Crystal record: W3VO8 (Cm)

This crystal was modelled from Ti3VO8 (Cm; itself made from TiO2 by substitution) by replacing Ti by W.

Structure relaxed by PBEsol in a DFT program. Relaxed separately: the machine-learned potential PET-OMat-S.

Computing times, on virtual CPUs of a shared Intel Xeon (Granite Rapids) server
Method | k-points | One run
PBEsol | 9×9×5 | 2.3 min on 2 CPUs
r2SCAN | 9×9×5 | 4.4 min on 1 CPU
PET-OMat-S | n/a | under 1 s on 1 CPU
One run is the wall time to compute the 12-atom cell from scratch, at fixed geometry with those k-points, plus any analysis of its bands, orbitals and charges, which differs between methods.

The density of states is a broadened average over interpolated bands, and can be 20% or more from the value at the Fermi level itself.

{"space_group": "Cm (No. 8)", "abc_angstrom": [11.88, 3.982, 6.393], "angles": [90, 111.32, 90], "sites": [["O", "2a", 0.9341, 0, 0.6605], ["O", "2a", 0.3929, 0, 0.3326], ["O", "2a", 0.841, 0, 0.0083], ["O", "2a", 0.0651, 0, 0.337], ["O", "2a", 0.2848, 0, 0.6756], ["O", "2a", 0.1574, 0, 0.9925], ["O", "2a", 0.7194, 0, 0.323], ["O", "2a", 0.6025, 0, 0.6701], ["W", "2a", 0.222, 0, 0.2942], ["W", "2a", 0.7823, 0, 0.7098], ["W", "2a", 0.1, 0, 0.6677], ["V", "2a", 0.8984, 0, 0.3288]]}

At 0 K, PET-OMat-S finds no imaginary vibration at the zone centre.

Property | Method and value
Formation energy (eV/atom) | PBEsol gives −1.959
Volume per atom (Å³) | PBEsol gives 11.74, PET-OMat-S gives 14.05
Bulk modulus (GPa) | PET-OMat-S gives 153
Density of states within 0.4 eV of E_F (states/eV per atom) | PBEsol gives 0.34

It has no band gap in PBEsol, and the states at the Fermi level are mainly W d and V d.